Computed properties of Pd3Cd2 (R-3m)

This crystal was modelled from Pd3Ag2 (R-3m) by replacing Ag by Cd.

The geometry is from r2SCAN (our DFT code, 500 eV cutoff) under symmetry constraints. Values from the hybrid HSE06 (our DFT code), PBEsol (our DFT code) and the machine-learned potential MACE-MPA-0 follow a separate relaxation.

Computing times, on virtual CPUs of a shared AMD EPYC server
Method | k-points | One run
r2SCAN (our DFT code) | 15×15×15 | 2.6 min on 1 CPU
PBEsol (our DFT code) | 15×15×15 | 1.8 min on 1 CPU
OFR2 (VASP) | 15×15×15 | not given
r2SCAN+SOC (our DFT code) | 15×15×15 | 1.7 min on 4 CPUs
HSE06 (our DFT code) | 12×12×12 | 45 s on 16 CPUs
MACE-MPA-0 | n/a | under 1 s on 1 CPU
One run is the wall time to compute the 5-atom cell from scratch, at fixed geometry with those k-points, plus any analysis of its bands, orbitals and charges, which differs between methods.

HSE06 tends to make a metal's bands too wide and its moments too large, so a GGA is often nearer to measurement. The density of states is a broadened average over interpolated bands, and can be 20% or more from the value at the Fermi level itself. A review of the runs doubts the density of states from PBEsol (our DFT code), r2SCAN (our DFT code), OFR2 (VASP) and r2SCAN+SOC (our DFT code), as the average over energy may be far from the value at the Fermi level itself, and can even change the other way.

The crystal is trigonal (R-3m). Its primitive cell in extended XYZ format, in Å:
5
Lattice="1.457 2.5236 0 -1.457 2.5236 0 0 -1.6824 11.5368" pbc="T T T"
Pd 0 0 0
Pd 0 1.682 2.2
Pd 0 1.682 9.337
Cd 0 0 7.132
Cd 0 3.365 4.405

Property | r2SCAN | HSE06 | PBEsol | MACE-MPA-0
Formation energy (eV/atom) | −0.098 | −0.157 | −0.080 | −0.074
Volume per atom (Å³) | 16.97 | 17.20 | 16.46 | 17.71
Bulk modulus (GPa) | 112 | n/a | 125 | 61
Density of states at E_F (states/eV per atom) | 0.88 | 0.50 | 1.02 | n/a
Shear modulus (GPa) | 28 | n/a | 32 | 19
Debye temperature from elasticity (K) | 214 | n/a | 226 | 174
Highest phonon at Γ (cm⁻¹) | n/a | n/a | 213 | 192

It has no band gap in r2SCAN, and the states at the Fermi level are mainly Pd d. It has none in HSE06 either.

At 0 K, PBEsol finds no imaginary vibration at the zone centre.